Relaxed structures from a DFT study of interstitial Ta in Y3Al5O12 (Ia-3d)

They can include metastable forms and reference structures, such as a clean host or a free molecule. Learned potentials proposed many of the starting structures, and made any amorphous part.

A periodic cell (Al40O96TaY24, charge +5), relaxed in r2SCAN:
161
Lattice="0 0 -12.0104 0 12.0104 0 12.0104 0 0" pbc="T T T"
Al 9.023 1.521 -11.962
O 0.646 7.768 -11.681
O 5.35 1.812 -11.635
O 6.623 4.231 -11.627
O 7.763 0.425 -11.404
O 4.222 5.618 -11.393
O 10.235 6.42 -11.381
O 1.781 11.665 -11.404
O 11.468 10.335 -11.346
O 2.397 3.343 -10.787
O 8.368 8.636 -10.802
O 3.594 9.373 -10.793
O 9.629 2.673 -10.716
Y 0.068 3.15 -10.722
Al 5.947 3.039 -10.526
Al 0.187 8.915 -10.518
Y 5.992 9.016 -10.518
O 0.315 5.407 -10.266
O 6.363 6.616 -10.213
O 5.679 11.406 -10.224
O 11.583 0.601 -10.124
O 9.213 10.787 -9.698
Al 10.903 10.909 -9.674
O 3.431 1.18 -9.609
O 8.661 4.83 -9.578
O 2.658 7.197 -9.622
O 7.138 2.423 -9.384
O 4.743 3.656 -9.358
O 10.85 8.771 -9.381
O 1.285 9.616 -9.348
Al 3.098 2.917 -9.074
Al 8.775 3.103 -9.053
Al 1.457 6.083 -9.108
Y 1.725 11.877 -9.071
Y 7.516 0.007 -9.016
Y 4.548 6.021 -9.031
Al 7.495 6.045 -8.995
Y 10.46 6.058 -9.027
Al 3.076 8.976 -8.99
Al 8.891 9.029 -8.994
Al 4.592 11.995 -8.992
O 1.119 2.185 -8.647
O 11.067 3.486 -8.585
O 4.799 8.363 -8.636
O 7.177 9.623 -8.622
O 9.329 1.373 -8.362
O 2.207 4.601 -8.429
O 8.67 7.253 -8.442
O 3.472 10.765 -8.392
Ta 11.177 1.419 -8.287
O 11.577 11.439 -8.003
O 0.335 6.605 -7.852
O 5.66 0.638 -7.777
Al 0.719 3.739 -7.845
O 6.38 5.394 -7.799
Y 5.97 3.005 -7.468
Al 5.988 8.997 -7.49
Y 0.058 8.914 -7.44
O 3.494 2.651 -7.247
O 8.386 3.385 -7.231
O 2.405 8.62 -7.231
O 9.613 9.388 -7.241
O 10.249 5.62 -6.653
O 4.187 6.322 -6.669
O 1.733 0.302 -6.616
O 7.792 11.654 -6.624
O 11.391 1.61 -6.434
O 6.609 7.777 -6.381
O 5.389 10.216 -6.365
O 0.657 4.256 -6.242
Al 2.954 1.472 -6.017
Al 9.027 4.506 -6.015
Al 6.018 6.003 -6.008
Al 3.016 7.487 -6.013
Y 8.994 7.514 -5.985
Y 3.048 10.478 -5.973
Al 9.003 10.509 -6.018
Al 5.984 11.994 -6.003
Al 11.99 6.016 -5.923
Y 8.833 1.501 -5.838
Y 3.075 4.507 -5.831
Al 0.041 11.9 -5.814
O 6.584 1.789 -5.616
O 5.392 4.211 -5.626
O 11.399 7.77 -5.624
O 0.574 10.172 -5.645
O 4.195 0.367 -5.429
O 7.808 5.632 -5.407
O 1.787 6.385 -5.389
O 10.223 11.639 -5.395
O 2.38 2.588 -4.78
O 9.633 3.356 -4.807
O 3.607 8.617 -4.793
O 8.399 9.382 -4.797
Al 5.988 3.004 -4.475
Y 12.001 2.988 -4.527
Y 6.01 9.002 -4.495
Al 11.985 8.977 -4.476
O 0.364 0.587 -4.167
O 11.618 5.396 -4.197
O 5.62 6.595 -4.233
O 6.36 11.415 -4.223
O 8.61 1.218 -3.584
O 3.37 4.778 -3.589
O 9.372 7.235 -3.608
O 2.614 10.782 -3.621
O 4.77 2.392 -3.361
O 7.224 3.597 -3.366
O 1.195 8.395 -3.352
O 10.79 9.629 -3.365
Al 7.47 0.001 -2.991
Al 2.99 2.975 -2.993
Al 9.004 3.017 -2.983
Y 1.494 6.001 -2.995
Al 4.506 6.007 -2.992
Y 7.497 6.009 -3.014
Al 10.488 6.015 -2.998
Al 3.001 9.001 -3.008
Al 8.999 9.01 -3.01
Al 1.504 11.98 -2.966
Y 4.497 12.005 -3.011
Y 10.467 12.007 -2.972
O 10.776 2.369 -2.665
O 1.2 3.598 -2.681
O 7.224 8.408 -2.621
O 4.774 9.611 -2.637
O 2.614 1.196 -2.364
O 9.367 4.794 -2.394
O 3.362 7.215 -2.392
O 8.615 10.803 -2.397
O 6.353 0.621 -1.778
O 5.637 5.4 -1.781
O 11.626 6.638 -1.794
O 0.348 11.373 -1.755
Al 11.986 3.007 -1.583
Y 6.008 3.007 -1.503
Y 0.001 9.006 -1.536
Al 5.987 9.005 -1.51
O 8.439 2.642 -1.185
O 3.591 3.367 -1.22
O 9.652 8.685 -1.192
O 2.375 9.386 -1.216
O 1.776 5.614 -0.597
O 7.802 6.387 -0.606
O 4.215 11.642 -0.597
O 10.233 0.347 -0.529
O 11.383 4.243 -0.457
O 0.572 1.813 -0.397
O 5.395 7.79 -0.367
O 6.583 10.238 -0.382
Al 0.033 0.052 -0.073
Y 3.042 1.494 -0.057
Al 11.991 6.029 -0.067
Y 3.061 7.497 -0.064
Y 8.831 10.518 -0.08
Al 5.988 0.031 0
Al 3.014 4.5 -0.01
Y 8.98 4.535 -0.047
Al 6.013 6.01 -0.011
Al 9.007 7.532 -0.008
Al 3.01 10.505 -0.012

A periodic cell (Al40O96TaY24, atomic moments summing to 0.9 μB), relaxed in r2SCAN:
161
Lattice="0 0 -12.0104 0 12.0104 0 12.0104 0 0" pbc="T T T"
O 0.617 7.801 -11.669
O 11.385 10.175 -11.683
O 1.78 11.677 -11.67
O 5.456 1.783 -11.635
O 6.606 4.222 -11.647
O 7.794 0.355 -11.401
O 4.229 5.64 -11.405
O 10.223 6.405 -11.411
O 9.55 2.622 -10.79
O 2.582 3.308 -10.787
O 8.395 8.634 -10.79
O 3.603 9.39 -10.798
Al 6.021 3.015 -10.502
Y 11.723 3.348 -10.515
Y 6.012 9.005 -10.511
Al 11.995 8.982 -10.525
Ta 1.518 1.398 -10.423
O 11.675 0.391 -10.241
O 0.391 5.502 -10.233
O 6.384 6.617 -10.233
O 5.625 11.423 -10.228
O 8.614 4.794 -9.614
O 2.666 7.214 -9.627
O 9.364 10.786 -9.616
O 3.347 1.239 -9.372
O 7.215 2.39 -9.364
O 10.789 8.412 -9.373
O 1.231 9.511 -9.398
O 4.84 3.635 -9.34
Y 7.508 0.003 -9.012
Al 8.965 3.011 -8.986
Al 1.519 6.038 -8.99
Y 4.536 6.027 -9
Al 7.504 6.017 -9.008
Y 10.488 6.036 -9.009
Al 3.046 8.948 -9.003
Al 9.002 9.011 -9.001
Al 4.516 11.993 -8.973
Al 10.501 11.98 -8.992
Al 3.09 3.106 -8.916
O 1.215 2.642 -8.682
O 4.822 8.36 -8.643
O 7.213 9.622 -8.642
Y 1.504 11.602 -8.589
O 10.704 3.652 -8.541
O 9.387 1.22 -8.42
O 2.678 4.851 -8.378
O 8.631 7.228 -8.403
O 3.506 10.689 -8.36
O 5.654 0.605 -7.781
O 6.388 5.414 -7.783
O 0.367 6.606 -7.783
O 11.507 11.365 -7.686
Y 6.029 3.012 -7.485
Al 11.986 3.042 -7.5
Y 0.005 8.971 -7.475
Al 6.013 9.005 -7.502
O 3.629 2.679 -7.166
O 8.369 3.371 -7.201
O 2.413 8.597 -7.22
O 9.596 9.363 -7.212
O 10.217 5.646 -6.596
O 4.235 6.38 -6.592
O 7.803 11.643 -6.619
O 1.774 0.392 -6.498
O 11.41 1.79 -6.387
O 0.601 4.231 -6.359
O 6.622 7.792 -6.373
O 5.419 10.213 -6.361
Al 3.021 1.519 -5.975
Y 9.002 1.503 -6.004
Y 3.011 4.531 -5.984
Al 9.006 4.508 -6.002
Al 6.015 6.01 -5.999
Al 12.004 6.001 -5.995
Al 3.011 7.494 -5.99
Y 9.004 7.506 -6.001
Y 2.998 10.476 -5.968
Al 9.002 10.503 -6.003
Al 6.015 12.003 -6.01
Al 11.966 12.006 -5.943
O 6.619 1.781 -5.631
O 5.42 4.228 -5.628
O 11.402 7.78 -5.622
O 0.59 10.223 -5.594
O 4.227 0.366 -5.406
O 7.794 5.637 -5.392
O 1.782 6.38 -5.391
O 10.191 11.645 -5.356
O 2.388 2.664 -4.795
O 9.619 3.371 -4.798
O 3.611 8.623 -4.778
O 8.392 9.374 -4.789
Al 6.019 3.005 -4.51
Y 12.008 3.005 -4.5
Y 6.012 9.001 -4.505
Al 12.002 8.992 -4.492
O 0.337 0.622 -4.21
O 11.643 5.393 -4.206
O 5.642 6.618 -4.217
O 6.386 11.405 -4.227
O 8.63 1.225 -3.614
O 3.372 4.816 -3.646
O 9.374 7.22 -3.615
O 2.636 10.785 -3.604
O 4.792 2.405 -3.399
O 7.23 3.611 -3.381
O 1.221 8.392 -3.378
O 10.778 9.594 -3.378
Al 3.009 3.041 -3.059
Al 7.51 0.001 -3.013
Al 9.012 3.01 -3.009
Y 1.501 6.007 -3.003
Al 4.512 6.009 -3.005
Y 7.508 6.01 -3.007
Al 10.504 6.008 -3.006
Al 3.01 8.996 -3
Al 8.999 9.001 -3.008
Al 1.484 11.992 -3.037
Y 4.529 12.005 -3.041
Y 10.476 12.003 -3.025
O 10.784 2.399 -2.638
O 1.217 3.594 -2.619
O 7.22 8.393 -2.634
O 4.798 9.601 -2.645
O 2.616 1.224 -2.503
O 9.366 4.798 -2.411
O 3.372 7.209 -2.392
O 8.625 10.786 -2.412
O 0.321 11.38 -1.854
O 6.396 0.606 -1.793
O 5.65 5.411 -1.795
O 11.643 6.649 -1.812
Y 6.036 3.009 -1.526
Al 11.984 3.012 -1.498
Al 6.008 9.004 -1.506
Y 12.003 8.987 -1.527
O 3.642 3.484 -1.31
O 8.406 2.64 -1.221
O 9.596 8.632 -1.225
O 2.404 9.358 -1.231
O 4.306 11.547 -0.651
O 10.172 0.334 -0.632
O 1.787 5.622 -0.592
O 7.786 6.382 -0.607
O 11.37 4.315 -0.482
Y 3.287 1.505 -0.353
O 5.395 7.799 -0.369
O 6.641 10.204 -0.369
O 0.419 1.78 -0.311
Al 11.922 11.925 -0.109
Al 8.988 1.494 -0.013
Al 3.028 4.501 -0.005
Y 8.987 4.528 0.001
Al 6.005 6.01 -0.006
Al 12.005 6.06 -0.034
Y 3.005 7.502 -0.001
Al 8.995 7.513 -0.003
Al 3.027 10.499 -0.042
Y 8.984 10.486 -0.009
Al 6.047 11.987 -0.009

A periodic cell (Al40O96TaY24, charge +2, atomic moments summing to 0.7 μB), relaxed in r2SCAN:
161
Lattice="0 0 -12.0104 0 12.0104 0 12.0104 0 0" pbc="T T T"
Y 9.022 4.505 -11.965
Al 6.003 6.014 -11.998
Al 9.028 7.516 -11.997
Y 9.016 10.503 -12.008
Al 12.005 11.993 -11.998
Y 3.005 1.472 -11.939
Al 9.048 1.474 -11.929
Al 2.966 4.527 -11.933
O 5.413 1.779 -11.655
O 6.621 4.226 -11.659
O 0.615 7.797 -11.631
O 11.395 10.21 -11.632
O 7.808 0.355 -11.367
O 4.21 5.652 -11.384
O 10.239 6.381 -11.406
O 1.777 11.619 -11.404
O 2.339 3.367 -10.768
O 8.418 8.641 -10.787
O 3.608 9.384 -10.795
O 9.639 2.633 -10.739
Al 6.014 3.008 -10.552
Y 11.989 2.996 -10.488
Al -0.001 9.007 -10.501
Y 6.01 9.017 -10.516
O 11.635 0.594 -10.209
O 0.36 5.413 -10.228
O 6.385 6.622 -10.237
O 5.638 11.39 -10.235
O 3.361 1.19 -9.637
O 8.644 4.8 -9.602
O 2.635 7.244 -9.622
O 9.385 10.79 -9.591
O 4.757 3.599 -9.458
O 7.212 2.408 -9.397
O 10.802 8.395 -9.361
O 1.208 9.622 -9.369
Al 2.969 2.977 -9.067
Y 4.513 6.036 -9.061
Al 8.999 3.01 -9.001
Al 1.491 6.045 -9.047
Al 7.509 6.02 -9.015
Y 10.518 6.031 -9.022
Al 2.999 9.019 -9.008
Al 9.013 9.009 -9.004
Y 1.485 11.99 -9.009
Al 4.493 11.976 -9.036
Y 7.507 11.985 -9.015
Al 10.506 12.009 -8.991
O 1.195 2.384 -8.632
O 10.774 3.628 -8.587
O 4.791 8.411 -8.644
O 7.226 9.614 -8.641
O 2.616 4.798 -8.481
O 9.37 1.221 -8.388
O 8.641 7.223 -8.388
O 3.36 10.794 -8.393
O 5.617 0.577 -7.82
O 6.354 5.44 -7.818
O 0.399 6.603 -7.78
O 11.638 11.417 -7.767
Y 5.88 2.904 -7.646
Al 11.997 2.98 -7.508
Y 0.004 9.027 -7.5
Al 6.008 9.017 -7.518
O 3.567 2.611 -7.324
O 8.382 3.389 -7.2
O 2.376 8.666 -7.213
O 9.617 9.36 -7.201
O 4.16 6.432 -6.662
O 1.787 0.402 -6.584
O 10.252 5.698 -6.613
O 7.805 11.618 -6.612
O 11.395 1.793 -6.353
O 0.596 4.199 -6.366
O 6.626 7.791 -6.387
O 5.41 10.217 -6.372
Y 2.846 4.587 -6.287
Al 3.06 1.49 -6.068
Al 9.155 4.495 -6.074
Al 5.915 6.093 -6.095
Al 0.011 0.001 -5.987
Y 9.039 1.454 -6.048
Al 0.006 6.055 -5.99
Y 8.993 7.529 -6.02
Al 2.977 7.551 -5.995
Y 3.007 10.521 -5.999
Al 9.018 10.499 -5.992
Al 6.013 11.993 -6.015
O 5.22 4.237 -5.887
O 6.632 1.773 -5.767
O 11.414 7.808 -5.63
O 0.615 10.241 -5.617
O 4.248 0.376 -5.419
O 7.72 5.436 -5.417
O 1.793 6.38 -5.385
O 10.228 11.634 -5.375
Ta 7.024 3.505 -4.858
O 2.822 2.746 -4.814
O 9.671 3.405 -4.763
O 3.621 8.65 -4.787
O 8.398 9.367 -4.788
Y 11.95 3.016 -4.498
Al 0.009 9.017 -4.497
Y 6.016 9.031 -4.5
Al 4.618 3.432 -4.335
O 5.678 6.622 -4.25
O 0.391 0.645 -4.217
O 11.666 5.407 -4.223
O 6.38 11.43 -4.216
O 8.635 1.28 -3.588
O 3.566 4.738 -3.604
O 9.379 7.205 -3.64
O 2.636 10.79 -3.614
O 1.227 8.395 -3.379
O 10.794 9.607 -3.376
O 4.574 2.24 -3.052
Al 7.513 0.028 -3.003
O 7.483 3.709 -3.048
Y 1.532 6.015 -2.997
Al 10.553 6.037 -3.002
Al 4.578 6.067 -2.985
Al 3.006 9.009 -3.009
Al 9.019 9.024 -3.006
Al 1.457 11.941 -2.997
Y 4.497 11.982 -2.959
Y 10.503 11.993 -2.993
Y 7.555 6.098 -2.85
Al 9.172 2.997 -2.815
Al 2.852 2.849 -2.711
O 1.211 3.599 -2.655
O 10.861 2.369 -2.6
O 7.232 8.412 -2.621
O 4.799 9.603 -2.636
O 3.377 7.211 -2.421
O 8.645 10.81 -2.416
O 2.488 1.136 -2.284
O 9.502 4.824 -2.307
O 6.402 0.608 -1.771
O 5.652 5.435 -1.758
O 11.697 6.633 -1.802
O 0.324 11.357 -1.79
Al 0.028 2.996 -1.454
Y 6.026 2.978 -1.499
Y 0.003 9.004 -1.492
Al 6.011 9.021 -1.494
O 9.614 8.628 -1.228
O 2.408 9.376 -1.227
O 8.499 2.608 -1.124
O 3.522 3.378 -1.108
O 10.233 0.355 -0.586
O 1.79 5.646 -0.607
O 7.805 6.387 -0.581
O 4.227 11.634 -0.603
O 11.434 4.218 -0.351
O 5.399 7.8 -0.374
O 6.629 10.227 -0.371
O 0.602 1.778 -0.332
Al 0.009 6.014 -0.001
Y 3.003 7.524 -0.001
Al 3.004 10.505 -0.005
Al 6.024 12.005 0

A periodic cell (Al40O96TaY24, charge +4, atomic moments summing to 0.8 μB), relaxed in r2SCAN:
161
Lattice="0 0 -12.0104 0 12.0104 0 12.0104 0 0" pbc="T T T"
Al 5.989 0.029 -12.009
Al 9.016 1.516 -11.967
O 0.662 7.751 -11.69
O 5.35 1.808 -11.633
O 6.606 4.231 -11.624
O 7.759 0.419 -11.405
O 4.218 5.617 -11.392
O 10.23 6.417 -11.369
O 11.46 10.278 -11.395
O 1.8 11.646 -11.412
O 2.392 3.339 -10.783
O 8.365 8.634 -10.8
O 3.604 9.354 -10.792
O 9.602 2.667 -10.719
Y 0.03 3.105 -10.643
Al 5.927 3.042 -10.519
Al 0.187 8.885 -10.524
Y 5.992 9.011 -10.513
O 0.326 5.423 -10.266
O 11.63 0.5 -10.195
O 6.361 6.617 -10.211
O 5.673 11.402 -10.222
O 9.22 10.786 -9.707
Al 10.92 10.873 -9.7
O 3.427 1.179 -9.608
O 8.637 4.821 -9.589
O 2.657 7.174 -9.6
O 7.117 2.429 -9.378
O 4.72 3.66 -9.351
O 10.851 8.789 -9.383
O 1.296 9.584 -9.364
Al 3.059 2.912 -9.058
Al 1.45 6.059 -9.074
Y 1.711 11.866 -9.077
Y 7.52 0.006 -9.012
Al 8.762 3.1 -9.044
Y 4.544 6.013 -9.027
Al 7.5 6.05 -8.994
Y 10.475 5.972 -8.994
Al 3.074 8.965 -8.985
Al 8.904 9.02 -8.996
Al 4.584 11.994 -8.99
O 1.13 2.176 -8.649
O 4.802 8.36 -8.632
O 7.184 9.616 -8.623
O 11.054 3.61 -8.548
O 9.281 1.392 -8.354
O 2.173 4.573 -8.389
O 8.689 7.241 -8.438
O 3.471 10.757 -8.396
Ta 11.141 1.38 -8.348
O 11.595 11.403 -8.033
O 5.655 0.633 -7.773
Al 0.669 3.672 -7.774
O 6.379 5.407 -7.796
O 0.331 6.629 -7.831
Y 5.956 3.005 -7.47
Al 5.99 9 -7.49
Y 0.054 8.941 -7.439
O 3.51 2.651 -7.234
O 8.369 3.415 -7.224
O 2.408 8.63 -7.218
O 9.609 9.388 -7.236
O 4.183 6.327 -6.661
O 1.758 0.302 -6.617
O 10.243 5.644 -6.613
O 7.793 11.658 -6.617
O 11.464 1.697 -6.429
O 6.608 7.781 -6.378
O 5.395 10.22 -6.365
O 0.678 4.295 -6.202
Al 2.963 1.477 -6.01
Al 9.021 4.519 -6.002
Al 6.014 6.005 -6.005
Al 3.019 7.496 -6.002
Y 8.993 7.522 -5.978
Y 3.048 10.491 -5.972
Al 9.011 10.523 -6.02
Al 5.992 12.001 -6
Y 8.866 1.519 -5.866
Al 11.996 6.041 -5.91
Y 3.062 4.513 -5.832
Al 0.043 11.966 -5.841
O 6.59 1.796 -5.615
O 5.392 4.215 -5.621
O 11.401 7.797 -5.615
O 0.57 10.209 -5.644
O 4.204 0.372 -5.419
O 7.8 5.645 -5.398
O 1.792 6.408 -5.365
O 10.229 11.665 -5.413
O 2.387 2.591 -4.773
O 9.619 3.369 -4.794
O 3.613 8.628 -4.787
O 8.408 9.395 -4.795
Al 5.992 3.008 -4.473
Y 11.988 2.99 -4.531
Y 6.01 9.006 -4.496
Al 11.991 9.009 -4.476
O 0.365 0.597 -4.161
O 11.617 5.417 -4.184
O 5.614 6.602 -4.23
O 6.362 11.414 -4.22
O 8.615 1.22 -3.589
O 3.366 4.782 -3.585
O 9.369 7.242 -3.602
O 2.616 10.787 -3.613
O 4.773 2.395 -3.359
O 7.221 3.605 -3.36
O 10.787 9.639 -3.36
O 1.193 8.413 -3.347
Y 4.5 -0.001 -3.006
Al 7.474 0.006 -2.994
Y 10.477 0.008 -2.97
Al 2.987 2.979 -2.988
Al 9.002 3.019 -2.98
Y 1.484 6.001 -2.983
Al 4.502 6.008 -2.992
Y 7.494 6.015 -3.013
Al 10.486 6.025 -2.986
Al 3 9.004 -3.003
Al 8.998 9.017 -3.009
Al 1.503 11.987 -2.962
O 1.2 3.6 -2.666
O 10.772 2.378 -2.649
O 7.221 8.411 -2.625
O 4.777 9.613 -2.635
O 2.621 1.198 -2.364
O 9.362 4.8 -2.391
O 3.36 7.217 -2.391
O 8.615 10.807 -2.396
O 6.358 0.622 -1.778
O 5.635 5.403 -1.782
O 11.621 6.637 -1.778
O 0.35 11.376 -1.753
Al 11.989 3.009 -1.556
Y 6.003 3.007 -1.498
Al 5.988 9.004 -1.509
Y 12.003 9.009 -1.521
O 8.43 2.641 -1.187
O 3.592 3.366 -1.215
O 9.638 8.678 -1.194
O 2.382 9.38 -1.213
O 1.777 5.607 -0.604
O 7.798 6.383 -0.602
O 4.223 11.637 -0.596
O 10.223 0.342 -0.542
O 0.582 1.807 -0.39
O 11.371 4.231 -0.427
O 5.397 7.789 -0.369
O 6.584 10.232 -0.379
Al 0.035 0.049 -0.057
Y 3.035 1.492 -0.053
Y 3.054 7.486 -0.063
Y 8.836 10.514 -0.082
Al 3.003 4.492 -0.001
Y 8.985 4.529 -0.04
Al 6.01 6.008 -0.01
Al 11.99 6.008 -0.047
Al 9.006 7.526 -0.001
Al 3.023 10.494 -0.011

A periodic cell (Al20O48TaY12, charge +3), relaxed in r2SCAN:
81
Lattice="6.0052 6.0052 -6.0052 6.0052 6.0052 6.0052 6.0052 -6.0052 -6.0052" pbc="T T T"
O 11.73 0.49 -10.263
Al 10.602 -0.002 -9.001
O 13.244 2.355 -8.64
O 9.404 1.154 -8.458
Al 12.017 2.949 -7.533
O 8.405 3.304 -7.276
O 7.834 -0.407 -6.631
O 6.638 -4.297 -6.378
O 11.425 1.743 -6.392
O 12.622 4.158 -6.396
Y 14.84 4.541 -6.355
Y 9.142 1.403 -6.134
Al 9.161 4.405 -6.133
Al 8.993 -1.546 -5.94
O 6.676 1.756 -5.704
O 7.711 5.294 -5.453
O 10.245 -0.422 -5.387
O 13.825 6.312 -5.387
Ta 6.972 3.421 -4.894
O 8.353 -2.709 -4.791
O 9.675 3.334 -4.814
Y 6.018 -3.043 -4.506
Y 11.969 2.98 -4.531
Al 4.532 3.369 -4.366
O 6.383 -0.627 -4.257
O 12.426 0.608 -4.254
O 11.684 5.34 -4.253
O 8.62 1.283 -3.656
O 9.391 7.132 -3.678
O 15.585 4.677 -3.589
O 13.247 8.344 -3.444
Al 7.509 0.027 -3.084
Y 10.522 -0.018 -3.086
O 4.599 2.198 -3.076
O 7.444 3.703 -3.1
Y 4.518 -0.068 -3.004
Y 13.563 5.934 -3.045
Al 10.567 5.954 -3.043
Al 9.164 2.967 -2.858
Y 7.574 6.062 -2.832
Al 2.861 2.792 -2.706
O 13.238 3.54 -2.677
O 4.794 -2.444 -2.624
O 10.857 2.326 -2.637
O 8.647 -1.23 -2.542
O 2.513 1.077 -2.293
O 9.495 4.772 -2.332
O 6.44 0.544 -1.792
O 5.668 5.39 -1.756
O 11.711 6.567 -1.839
Y 11.929 8.883 -1.704
Y 6.037 2.937 -1.504
Al 12.047 2.936 -1.497
O 9.616 8.575 -1.354
O 8.47 2.587 -1.164
O 3.544 3.296 -1.106
O 10.186 0.348 -0.671
O 4.257 -0.381 -0.631
O 7.831 6.373 -0.577
O 11.463 4.15 -0.381
Al 11.931 0.025 -0.123
Al 9.111 7.459 -0.087
Al 6.029 -0.013 -0.013
Y 3.013 1.426 0.042
Al 9.029 1.464 0.045
Y 9.049 4.46 0.021
Al 12.047 5.912 -0.042
Al 6.046 5.953 0.011
O 11.27 10.189 0.154
O 5.424 1.737 0.331
O 6.654 4.188 0.34
O 10.303 6.348 0.547
O 9.679 2.581 1.228
O 8.832 8.709 1.156
Al 6.04 2.96 1.425
O 8.661 4.737 2.363
O 4.782 3.542 2.516
Al 3.007 2.95 2.905
Al 9.023 2.953 2.952
Al 7.482 5.894 2.971
O 6.314 5.321 4.152

A periodic cell (Al20O48TaY12, charge +3), relaxed in r2SCAN:
81
Lattice="6.0052 6.0052 -6.0052 6.0052 6.0052 6.0052 6.0052 -6.0052 -6.0052" pbc="T T T"
O 11.621 0.552 -10.243
Al 10.456 -0.044 -9.038
O 13.188 2.389 -8.66
O 9.364 1.18 -8.437
Al 11.974 2.981 -7.517
O 8.361 3.259 -7.337
O 7.838 -0.398 -6.617
O 6.588 -4.263 -6.38
O 11.367 1.771 -6.366
O 12.685 4.165 -6.434
Al 8.915 4.405 -6.237
Al 9.035 -1.531 -6.013
Al 11.946 -0.05 -5.977
Al 6.109 -0.034 -6.009
Y 9.028 1.435 -6.027
Y 15.038 4.477 -6.002
O 6.663 1.773 -5.614
O 13.871 6.339 -5.461
O 10.22 -0.405 -5.356
O 8.004 5.592 -5.253
O 8.404 -2.655 -4.808
O 9.556 3.421 -4.827
O 14.361 2.655 -4.716
Y 5.985 -3.012 -4.529
Y 12.081 2.902 -4.502
Al 6.034 2.985 -4.502
O 11.84 5.3 -4.379
O 6.339 -0.612 -4.242
O 12.392 0.578 -4.199
Ta 9.993 5.428 -4.234
O 8.657 1.153 -3.636
O 15.363 4.75 -3.643
O 4.787 2.35 -3.417
O 9.348 7.225 -3.397
O 13.248 8.378 -3.447
O 7.249 3.596 -3.341
Al 8.951 -2.96 -3.049
Al 7.52 -0.055 -3.047
Y 4.527 -0.025 -2.981
Y 10.534 -0.046 -3
Al 8.952 2.848 -2.986
Al 3.009 3.009 -2.969
Y 13.502 5.992 -3.011
Y 7.321 6.066 -2.876
O 10.759 2.417 -2.662
O 4.76 -2.411 -2.641
O 13.227 3.576 -2.609
O 8.649 -1.255 -2.398
O 2.672 1.181 -2.394
O 9.372 5.04 -2.286
O 6.401 0.58 -1.841
O 5.55 5.381 -1.772
Al 10.072 6.687 -1.801
O 11.784 6.689 -1.766
Y 5.973 2.979 -1.51
Al 11.991 2.991 -1.506
Y 12.114 9.025 -1.515
O 8.42 2.619 -1.227
O 3.651 3.371 -1.231
O 9.578 8.415 -1.198
O 10.24 0.325 -0.665
O 7.696 6.373 -0.564
O 4.241 -0.473 -0.546
O 11.417 4.214 -0.378
Al 6.176 -0.015 -0.13
Y 2.982 1.53 -0.067
Al 11.957 0.003 -0.013
Al 9.055 1.47 -0.044
Y 8.928 4.429 0.047
Al 8.823 7.492 0.164
O 5.435 1.716 0.337
O 10.173 6.361 0.25
O 6.57 4.185 0.363
O 11.453 10.211 0.353
O 9.647 2.593 1.179
Al 5.98 2.946 1.488
O 8.672 4.795 2.349
O 4.785 3.546 2.671
Al 9.019 2.929 2.924
Al 7.534 5.987 3.002
O 6.47 5.375 4.265

A periodic cell (Al20O48TaY12, charge +3), relaxed in r2SCAN:
81
Lattice="6.0052 6.0052 -6.0052 6.0052 6.0052 6.0052 6.0052 -6.0052 -6.0052" pbc="T T T"
O 11.725 0.568 -10.256
Al 10.578 0.145 -8.985
O 13.242 2.378 -8.627
O 9.348 1.226 -8.458
O 11.574 -0.434 -7.686
Al 12.039 2.981 -7.508
O 8.439 3.302 -7.161
O 7.868 -0.439 -6.658
O 6.651 -4.292 -6.369
O 12.627 4.21 -6.394
O 11.478 1.782 -6.334
Y 9.258 1.315 -6.17
Al 9.376 4.462 -6.248
Y 14.887 4.5 -6.204
Al 9.031 -1.588 -5.981
Al 6.057 -0.088 -6.037
O 6.75 1.681 -5.666
O 7.891 5.329 -5.48
O 10.273 -0.484 -5.355
O 13.825 6.348 -5.383
Ta 7.412 3.359 -5.058
O 9.619 3.333 -4.878
O 8.388 -2.703 -4.786
O 14.468 2.656 -4.772
Y 6.027 -3.023 -4.5
Y 12.104 2.953 -4.51
O 6.406 -0.656 -4.252
O 12.421 0.548 -4.209
O 11.65 5.324 -4.248
Al 4.972 3.757 -4.04
O 8.677 1.232 -3.692
O 15.61 4.771 -3.614
O 9.371 7.156 -3.621
O 13.23 8.376 -3.356
O 4.621 2.271 -3.271
O 6.575 3.983 -3.317
Y 4.546 -0.007 -3.068
Al 7.535 0.011 -3.077
Y 10.534 -0.076 -3.045
Al 10.51 5.929 -3.04
Y 13.518 5.962 -3.018
Al 9.018 8.966 -3.042
Al 9.196 2.91 -2.946
Al 2.874 2.783 -2.849
Y 7.512 6.071 -2.833
O 10.889 2.338 -2.654
O 4.776 -2.442 -2.59
O 13.266 3.583 -2.62
O 8.639 -1.233 -2.458
O 9.349 4.712 -2.452
O 2.554 1.084 -2.314
O 6.46 0.616 -1.819
O 11.659 6.519 -1.817
Al 12.064 2.945 -1.487
Y 11.928 8.879 -1.544
Y 6.028 2.875 -1.445
O 8.427 2.595 -1.272
O 3.594 3.264 -1.173
O 9.606 8.6 -1.238
O 4.357 -0.27 -0.713
O 10.207 0.324 -0.634
O 7.843 6.351 -0.561
O 11.437 4.157 -0.385
Al 11.97 0.007 -0.08
Al 6.071 0.013 -0.005
Al 9.021 1.477 -0.015
Y 9.046 4.472 -0.01
Al 9.061 7.488 0.028
Y 3.011 1.434 0.054
Al 6.069 5.948 0.052
O 6.66 4.159 0.35
O 5.433 1.742 0.412
O 11.41 10.174 0.351
O 10.287 6.349 0.578
O 9.637 2.599 1.193
Al 6.028 2.981 1.51
O 8.672 4.738 2.393
O 4.78 3.562 2.61
Al 8.995 2.977 2.948
Al 7.494 5.884 3.021
O 6.341 5.306 4.22
